Relaxed structures: CaSb2O6

In CaSb2O6, a fraction x of the Sb atoms was replaced by As. Every composition used one cell of 9 atoms with 2 of these sites, and the atoms and the lattice relaxed.

CaSb2O6 (P-31m), relaxed in r2SCAN+D3(BJ) (VASP):
{"group": "P-31m", "cell": {"a": 5.249, "c": 4.986}, "sites": [["Ca", "1a", 0, 0, 0], ["O", "6k", 0, 0.3681, 0.2814], ["Sb", "2d", "1/3", "2/3", 0.5]]}

CaSb2O6 (P-31m), relaxed in PBE+D3 (SIESTA):
{"group": "P-31m", "cell": {"a": 5.374, "c": 5.072}, "sites": [["Ca", "1a", 0, 0, 0], ["O", "6k", 0, 0.3682, 0.2756], ["Sb", "2d", "1/3", "2/3", 0.5]]}

CaSbAsO6 (P312), relaxed in r2SCAN+D3(BJ) (VASP):
{"group": "P312", "cell": {"a": 5.049, "c": 5.018}, "sites": [["As", "1d", "1/3", "2/3", 0.5], ["Ca", "1a", 0, 0, 0], ["O", "6l", 0.0205, 0.3824, 0.2894], ["Sb", "1f", "2/3", "1/3", 0.5]]}

CaSbAsO6 (P312), relaxed in PBE+D3 (SIESTA):
{"group": "P312", "cell": {"a": 5.169, "c": 5.091}, "sites": [["As", "1d", "1/3", "2/3", 0.5], ["Ca", "1a", 0, 0, 0], ["O", "6l", 0.02, 0.3825, 0.283], ["Sb", "1f", "2/3", "1/3", 0.5]]}

CaAs2O6 (P-31m), relaxed in r2SCAN+D3(BJ) (VASP):
{"group": "P-31m", "cell": {"a": 4.838, "c": 5.063}, "sites": [["As", "2d", "1/3", "2/3", 0.5], ["Ca", "1a", 0, 0, 0], ["O", "6k", 0, 0.3769, 0.2966]]}

CaAs2O6 (P-31m), relaxed in PBE+D3 (SIESTA):
{"group": "P-31m", "cell": {"a": 4.955, "c": 5.113}, "sites": [["As", "2d", "1/3", "2/3", 0.5], ["Ca", "1a", 0, 0, 0], ["O", "6k", 0, 0.3778, 0.2898]]}
